Relaxed structures: Cu2InAlO4

One point defect at a time was put into strained Cu2InAlO4: O vacancy (next to 2 Al, 1 Cu and 1 In); In vacancy; H interstitial. The perfect cell has 32 atoms. Its lattice was held, and the atoms relaxed.

Cu2InAlO4 (C2/m), under -0.5% of biaxial strain in the (001) plane (on the ordered crystal's own axes), relaxed in PBEsol:
{"group": "C2/m", "cell": {"a": 11.436, "b": 3.038, "c": 5.439, "beta": 97.74}, "sites": [["Al", "2b", 0, 0.5, 0], ["Cu", "4i", 0.248, 0, 0.2117], ["In", "2c", 0, 0, 0.5], ["O", "4i", 0.0868, 0, 0.1664], ["O", "4i", 0.0904, 0.5, 0.7296]]}

A neutral O vacancy (next to 2 Al, 1 Cu and 1 In) in Cu2InAlO4 (C2/m), under -0.5% of biaxial strain in the (001) plane (on the ordered crystal's own axes), 32-atom cell, relaxed in PBEsol:
31
Lattice="4.3564 5.8724 -0.0229 5.1876 -0.1936 -5.409 -2.2888 5.6788 -5.3862" pbc="T T T"
Cu 5.448 7.635 -9.66
O 3.667 7.167 -9.364
In 2.512 5.389 -8.393
In 2.563 8.474 -8.131
O 7.986 6.869 -6.861
O 2.857 3.914 -6.846
O 2.018 6.825 -6.847
Cu 6.239 6.379 -6.5
Cu 5.513 9.23 -6.505
Cu 0.256 6.397 -6.449
O 5.308 3.045 -6.337
O 3.76 8.768 -6.327
O 4.504 5.918 -6.239
Al 4.866 1.454 -5.483
Al 2.607 9.948 -5.478
Al 4.053 4.303 -5.423
Al 3.277 7.073 -5.429
O 3.599 2.569 -4.534
O 2.755 5.455 -4.469
O 2.025 8.345 -4.518
Cu 1.866 2.026 -4.25
Cu 7.053 5.116 -4.311
Cu 0.961 5.068 -4.238
O -0.811 4.586 -3.955
O 5.252 4.538 -3.924
O 4.464 7.475 -3.915
In -1.114 2.902 -2.714
In 3.989 5.772 -2.703
O 3.627 4.066 -1.45
Cu 1.884 3.673 -1.088
O 0.769 0.207 -0.808

A neutral In vacancy in Cu2InAlO4 (C2/m), under -0.5% of biaxial strain in the (001) plane (on the ordered crystal's own axes), 32-atom cell, spin-polarized, relaxed in PBEsol:
{"group": "P-1", "cell": {"a": 7.312, "b": 7.497, "c": 8.155, "alpha": 74.67, "beta": 66.79, "gamma": 66.81}, "sites": [["Al", "2i", 0.1316, 0.3735, 0.1258], ["Al", "2i", 0.3753, 0.1281, 0.3705], ["Cu", "2i", 0.0343, 0.968, 0.3355], ["Cu", "2i", 0.205, 0.795, 0.9161], ["Cu", "2i", 0.2887, 0.715, 0.5959], ["Cu", "2i", 0.4713, 0.5284, 0.1609], ["In", "1d", 0.5, 0, 0], ["In", "2i", 0.2308, 0.271, 0.7297], ["O", "2i", 0.0299, 0.6491, 0.0226], ["O", "2i", 0.1144, 0.5762, 0.6815], ["O", "2i", 0.1338, 0.1761, 0.5675], ["O", "2i", 0.228, 0.0937, 0.2278], ["O", "2i", 0.3005, 0.3849, 0.2473], ["O", "2i", 0.3659, 0.956, 0.8271], ["O", "2i", 0.3717, 0.3076, 0.9112], ["O", "2i", 0.4783, 0.8446, 0.4851]]}

A neutral H interstitial in Cu2InAlO4 (C2/m), under -0.5% of biaxial strain in the (001) plane (on the ordered crystal's own axes), 32-atom cell, spin-polarized, relaxed in PBEsol:
33
Lattice="4.3564 5.8724 -0.0229 5.1876 -0.1936 -5.409 -2.2888 5.6788 -5.3862" pbc="T T T"
O 6.456 11.144 -9.931
Cu 5.452 7.872 -9.576
O 3.705 7.274 -9.342
H 5.241 9.253 -8.48
In 3.302 5.59 -8.11
O 2.878 3.908 -6.865
O 2.062 6.824 -6.862
O 7.983 6.838 -6.89
Cu 5.441 9.305 -6.729
Cu 0.322 6.38 -6.528
Cu 6.249 6.365 -6.548
O 5.28 2.966 -6.306
O 4.5 5.917 -6.309
O 3.694 8.842 -6.32
Al 4.819 1.274 -5.411
Al 4.043 4.221 -5.411
Al 3.26 7.159 -5.415
Al 2.492 10.088 -5.415
O 3.579 2.525 -4.526
O 2.809 5.468 -4.519
O 2.052 8.395 -4.513
Cu 1.834 2.075 -4.283
Cu 1.072 4.986 -4.282
Cu 7.026 4.871 -4.193
O 5.21 4.53 -3.955
O 4.462 7.47 -3.964
O -0.663 4.536 -3.946
In 4.763 2.837 -2.719
In -1.104 2.85 -2.699
In 4.011 5.783 -2.721
O 3.565 4.098 -1.472
Cu 1.83 3.63 -1.151
O 0.868 0.23 -0.911
